Hexagonal LaCmCl6 from first principles

LaCmCl6 was built from CmCl3 (P63/m) by replacing 50% of the Cm by La in an ordered pattern.

PBEsol: plane-wave DFT (VASP), gave the structure
HSE06: hybrid DFT (VASP), relaxed for itself

Computing times, on virtual CPUs of a shared AMD EPYC server
Method | k-points | One run
PBEsol (VASP) | 4×4×6 | 6.1 min on 2 CPUs
r2SCAN (VASP) | 4×4×6 | 2.5 min on 4 CPUs
MS0 (VASP) | 4×4×6 | 3.1 min on 4 CPUs
DD-r2SCANH (VASP) | 2×2×3 | 3.8 min on 8 CPUs
HSE06 (VASP) | 2×2×4 | 6 min on 16 CPUs
One run is the wall time to compute the 8-atom cell from scratch, at fixed geometry with those k-points, plus any analysis of its bands, orbitals and charges, which differs between methods. One run of DD-r2SCANH (VASP) leaves out the run for its permittivity. Semilocal runs correct the energies, forces and stresses of HSE06 (VASP) for a coarse k-mesh, and a single run's time leaves them out.

The formation energy's elemental references include fcc Cm. Spin-orbit coupling is strong in a 5f shell, and a method leaves it out unless its name or settings say otherwise. Spin-orbit coupling splits 5f bands by about 1 eV, so the gaps, masses and densities of states of a method without it are rough. PBEsol: Without a Hubbard U, the 5f levels lie too near the Fermi level, and PBEsol's volumes for magnetic 5f compounds are typically 4 to 5% below the measured ones. HSE06: A partly filled 5f shell can settle in one of several states, which need not be the lowest, nor the same in every cell. The HSE06 k-mesh is coarse, which can put its gap about 0.05 eV off. The spins were started parallel, and another order may lie lower.

Method | Band gap (eV) | Formation energy (eV/atom) | Spin moment per atom (μB) | Volume per atom (Å³)
PBEsol | 2.81 | −2.370 | 0.87 | 24.82
HSE06 | 5.61 | n/a | 0.88 | 26.08

In PBEsol the valence edge is mainly Cl p and Cm f; the conduction edge is mainly Cm f.

At 0 K, PBEsol finds no imaginary vibration at the zone centre. Its PBEsol energy of mixing from CmCl3 and LaCl3 in the P63/m structure is +4 meV/atom.

data_LaCmCl6
_symmetry_space_group_name_H-M 'P-6'
_symmetry_Int_Tables_number 174
_cell_length_a 7.37
_cell_length_b 7.37
_cell_length_c 4.221
_cell_angle_alpha 90
_cell_angle_beta 90
_cell_angle_gamma 120
loop_
_atom_site_label
_atom_site_fract_x
_atom_site_fract_y
_atom_site_fract_z
Cl1 0.3923 0.0912 0
Cl2 0.3043 0.3842 0.5
La1 0.3333 0.6667 0
Cm1 0.6667 0.3333 0.5